Li3Fe3OF7 (Cc)

The starting structure is Materials Project mp-764593.

Method
VASP relaxed the atoms and the lattice in PBE+U, with PBE PAW potentials (Li_sv, O, F, Fe_pv), a 520 eV cutoff, Gaussian smearing of 0.05 eV, U = 5.3 eV on Fe d and 5×5×2 k-points along the computed cell's own vectors. r2SCAN was run once at that geometry, with no U, from the same starting spins. The spins are collinear and spin–orbit coupling is left out, so no moment has an orbital part. An atom's moment is the part within a sphere round it, so the atoms' moments needn't add up to the cell's. In a test, such moments on V to Ni lay typically 0.2 to 0.4 μB from measured ordered moments. In a test, a search of spin orders like the one below ended with antiparallel spins for three in four known antiferromagnets, and with parallel ones for seven in eight ferromagnets.

Computing times, on virtual CPUs of a shared server
Method | k-points | Work | Runs | Total CPU time
PBE+U (VASP) | 5×5×2 | 1 cell of 28 atoms, relaxed | 6 | 55 h
r2SCAN (VASP) | 5×5×2 | 1 cell of 28 atoms, fixed geometry | 1 | 4.6 h
A total includes any relaxation, mostly from another method's geometry, and further runs for band edges, spin states, other properties or references, whose cells and meshes can differ.

The PBE+U formation energy is against the pure elements, each relaxed by the same method but with no U on Fe. It includes the fitted corrections of Wang et al. (2021) that the Materials Project uses: −0.687 eV for each O, −0.462 eV for each F and −2.256 eV for each Fe. In a test on known compounds, such values lay typically 0.05 eV per atom from measured enthalpies, and over 0.18 in one case of ten. It doesn't show whether the crystal is stable against other compounds.

Results
Property | Method and value
Net spin moment of the 28-atom cell | PBE+U gives 0.00 μB, r2SCAN gives 0.00 μB
Formation energy | PBE+U gives −2.660 eV/atom
Volume | PBE+U gives 11.67 Å³ per atom

In PBE+U the state given has antiparallel spins that cancel, and a gap at the computed k-points. Its spins started with sizes of 5 μB on Fe. The crystal was first relaxed from a start with parallel spins, and two other patterns of signs were then tried at that geometry. The lower lay 15 meV per atom of Fe below the first state, so it was relaxed in its turn and is the one given. The first had parallel spins, with a net moment of 24.00 μB for this cell. An order that wasn't tried may lie lower. The relaxation kept the symmetry of the atoms and their starting spins. Any distortions of under 0.02 Å were then averaged out.

Structure
The crystal is monoclinic (Cc). Its 28-atom cell in POSCAR format:
Li3Fe3OF7
1.0
5.3232 -3.0447 0.0351
5.3232 3.0447 0.0351
-3.5182 0 10.0532
Li O F Fe
6 2 14 6
Direct
0.5051 0.9986 0.9995
0.5558 0.5613 0.6883
0.106 0.6503 0.8705
0.6503 0.106 0.3705
0.9986 0.5051 0.4995
0.5613 0.5558 0.1883
0.9107 0.9818 0.8105
0.9818 0.9107 0.3105
0.6817 0.2015 0.5661
0.9114 0.4518 0.8046
0.6613 0.6974 0.5598
0.2029 0.1693 0.5765
0.4311 0.4496 0.8034
0.4332 0.9353 0.8067
0.2021 0.6896 0.5685
0.6896 0.2021 0.0685
0.9353 0.4332 0.3067
0.1693 0.2029 0.0765
0.6974 0.6613 0.0598
0.4496 0.4311 0.3034
0.4518 0.9114 0.3046
0.2015 0.6817 0.0661
0.7969 0.3162 0.9321
0.5749 0.0606 0.6938
0.0537 0.0599 0.6947
0.0599 0.0537 0.1947
0.0606 0.5749 0.1938
0.3162 0.7969 0.4321

Spin moments in μB, in the same order of atoms:
PBE+U: 0.00 0.00 0.00 0.00 0.00 0.00 0.04 −0.04 0.00 0.00 0.00 −0.01 0.04 0.00 −0.04 0.04 0.00 0.01 0.00 −0.04 0.00 0.00 3.75 3.75 −3.74 3.74 −3.75 −3.75
r2SCAN: 0.00 0.00 0.00 0.00 0.00 0.00 0.07 −0.07 0.00 0.00 −0.01 −0.02 0.06 0.00 −0.05 0.05 0.00 0.02 0.01 −0.06 0.00 0.00 3.65 3.64 −3.62 3.62 −3.64 −3.65